La2Pd6P (R-3m)

The starting structure is a calculated one from the Alexandria database (agm005746036).

Structure relaxed by r2SCAN in our DFT code. Also run on that structure: the hybrid HSE06 (our DFT code). Relaxed separately: PBEsol (our DFT code) and the machine-learned potential MACE-MPA-0.

Computing times, on virtual CPUs of a shared AMD EPYC server
Method | k-points | One run
r2SCAN (our DFT code) | 7×7×7 | 72 s on 1 CPU
r2SCAN (VASP) | 7×7×7 | not given
PBEsol (our DFT code) | 7×7×7 | 52 s on 1 CPU
r2SCAN+SOC (our DFT code) | 7×7×7 | 74 s on 2 CPUs
OFR2 (VASP) | 7×7×7 | not given
HISS (our DFT code) | 7×7×7 | 65 s on 8 CPUs
HSE06 (our DFT code) | 7×7×7 | 55 s on 8 CPUs
MACE-MPA-0 | n/a | under 1 s on 1 CPU
One run is the wall time to compute the 9-atom cell from scratch, at fixed geometry with those k-points, plus any analysis of its bands, orbitals and charges, which differs between methods.

The formation energy's elemental references include orthorhombic P. HSE06 tends to make a metal's bands too wide and its moments too large, so a GGA is often nearer to measurement. The density of states is a broadened average over interpolated bands, and can be 20% or more from the value at the Fermi level itself.

data_La2Pd6P
_symmetry_space_group_name_H-M 'R-3m'
_symmetry_Int_Tables_number 166
_cell_length_a 5.819
_cell_length_b 5.819
_cell_length_c 17.075
_cell_angle_alpha 90
_cell_angle_beta 90
_cell_angle_gamma 120
loop_
_atom_site_label
_atom_site_fract_x
_atom_site_fract_y
_atom_site_fract_z
P1 0 0 0
Pd1 0.1696 0.3392 0.1006
La1 0 0 0.2668

At 0 K, PBEsol finds no imaginary vibration at the zone centre, though MACE-MPA-0 finds a vibration that is very soft or unstable.

Formation energy (eV/atom): r2SCAN gives −0.899, PBEsol gives −0.857, MACE-MPA-0 gives −0.878
Volume per atom (Å³): r2SCAN gives 18.55, PBEsol gives 17.96, MACE-MPA-0 gives 18.82
Bulk modulus (GPa): PBEsol gives 136, MACE-MPA-0 gives 113
Density of states at E_F (states/eV per atom): r2SCAN gives 0.52, HSE06 gives 0.39, PBEsol gives 0.56
Shear modulus (GPa): PBEsol gives 34, MACE-MPA-0 gives 28
Debye temperature from elasticity (K): PBEsol gives 239, MACE-MPA-0 gives 221
Highest phonon at Γ (cm⁻¹): PBEsol gives 353, MACE-MPA-0 gives 324

It has no band gap in r2SCAN. It has none in HISS or HSE06 either.